Orthorhombic Sr2PdGa3 from first principles

The starting structure is a calculated one from the Alexandria database (agm005637442).

How was it computed?
Our DFT code relaxed the cell in r2SCAN, with our DFT code's soft PAW datasets, plane waves to 500 eV, Gaussian smearing of 0.1 eV. A copy was also relaxed with PBEsol (our DFT code).

Computing times, on virtual CPUs of a shared AMD EPYC server
Method | k-points | One run
r2SCAN (our DFT code) | 9×9×5 | 90 s on 1 CPU
PBEsol (our DFT code) | 9×9×5 | 65 s on 1 CPU
SCAN (VASP) | 9×9×5 | not given
mBEEF (VASP) | 9×9×5 | not given
HSE06 (our DFT code) | 7×7×4 | 88 s on 4 CPUs
One run is the wall time to compute the 6-atom cell from scratch, at fixed geometry with those k-points, plus any analysis of its bands, orbitals and charges, which differs between methods.

The plasma energy is the unscreened one, from the bands' slopes on the Fermi surface, which was sampled on a fine grid of its own, and not on the k-mesh. It is not the plasmon's energy, which is shifted by transitions between bands. Among metals that have been measured, Drude fits to optical data mostly come within 10% of such values for simple and noble metals. They are up to about 40% lower for transition metals and their compounds, and lower still for strongly correlated ones. The mean over directions is a root mean square. The resistivity is only the part that phonons cause in a perfect, ordered crystal, by the Boltzmann equation with harmonic phonons and no thermal expansion. In tests, half of 74 compounds measured 1.1 to 2 times r2SCAN's value, or 1.2 to 2.1 times PBEsol's, in part from their defects. A quarter measured more, carbides often several times as much, and a few about a third less than was computed. The mean over directions is the inverse of the mean conductivity, and is near a polycrystal's value.

Where are the atoms?
The crystal is orthorhombic, Pmm2 (No. 25), with a = 4.337 Å, b = 4.618 Å, c = 7.548 Å. Its sites are Ga 1b (0, 1/2, 0.342), 1d (1/2, 1/2, 0.844), 1d (1/2, 1/2, 0.179); Sr 1a (0, 0, 0.003), 1c (1/2, 0, 0.514); Pd 1b (0, 1/2, 0.677).

What is known of its stability?
At 0 K, r2SCAN finds no imaginary vibration in a supercell of 108 atoms.

What does the calculation predict?
Method | Formation energy (eV/atom) | Volume per atom (Å³) | Resistivity from phonons at 300 K (mean over directions), in μΩ cm | Drude plasma energy (mean over directions), in eV
r2SCAN | −0.626 | 25.20 | 35.0 | 4.26
PBEsol | −0.560 | 24.04 | 35.0 | 4.73

It has no band gap in r2SCAN. It has none in HSE06 either.